Tetragonal LiCa2NS from first principles

LiCa2NS was built from LiCa2NTe (P4/mmm) by replacing Te by S.

VASP relaxed the cell in r2SCAN, with PBE PAW potentials (Li_sv, N, S, Ca_sv), a 520 eV cutoff, Gaussian smearing of 0.02 eV. That geometry also served for the hybrid HSE06 (VASP).

Computing times, on virtual CPUs of a shared Intel Xeon server
Method | k-points | One run
r2SCAN (VASP) | 6×6×6 | 73 s on 1 CPU
LAK (VASP) | 6×6×6 | 1.9 min on 1 CPU
HLE17 (VASP) | 6×6×6 | 11 min on 1 CPU
HSE06 (VASP) | 3×3×4 | 2 min on 1 CPU
HSEsol (VASP) | 3×3×4 | 2.1 min on 1 CPU
One run is the wall time to compute the 5-atom cell from scratch, at fixed geometry with those k-points, plus any analysis of its bands, orbitals and charges, which differs between methods.

The formation energy's elemental references include the S8 molecule. A mobility here is the drift mobility that phonons alone allow, with no impurities, defects or alloy disorder; a Hall mobility can be 0.6 to 2 times that. It is from the Boltzmann equation at the r2SCAN geometry, with bands fitted to a separate HSE06 run and spin–orbit coupling added. The phonons and couplings are PBEsol's, as the program for them takes no meta-GGA. The phonons are adjusted to match the speeds of sound and zone-centre vibrations of r2SCAN (VASP), and PBEsol's permittivity is lowered by a rule tuned to measured ones. In tests with r2SCAN the mobility was 0.7 to 1.2 times the highest measured one for the purest crystals (Si, Ge, GaAs and InP). Across 33 crystals this ratio was typically 1.3, as it was with PBEsol, and between 0.8 and 5 in four cases out of five. A change of under about 10% can be numerical.

The crystal is tetragonal (P4/mmm). Its primitive cell in extended XYZ format, in Å:
5
Lattice="4.757 0 0 0 4.757 0 0 0 3.9027" pbc="T T T"
Li 0 0 0
N 0 0 1.951
Ca 0 2.378 1.951
Ca 2.378 0 1.951
S 2.378 2.378 0

Band gap (eV): r2SCAN gives 1.39, HSE06 gives 2.11
Formation energy (eV/atom): r2SCAN gives −1.431
Volume per atom (Å³): r2SCAN gives 17.66
Electron mobility at 300 K (mean over directions), in cm²/(V s): r2SCAN gives 73.7

In r2SCAN the gap is direct; the valence edge is mainly N p; the conduction edge is mainly Ca d.

At 0 K, r2SCAN finds no imaginary vibration at the zone centre, though the machine-learned potential PET-MAD-S 1.6+D3(BJ) finds it unstable, with imaginary vibration in a supercell of 80 atoms (down to 42i cm⁻¹).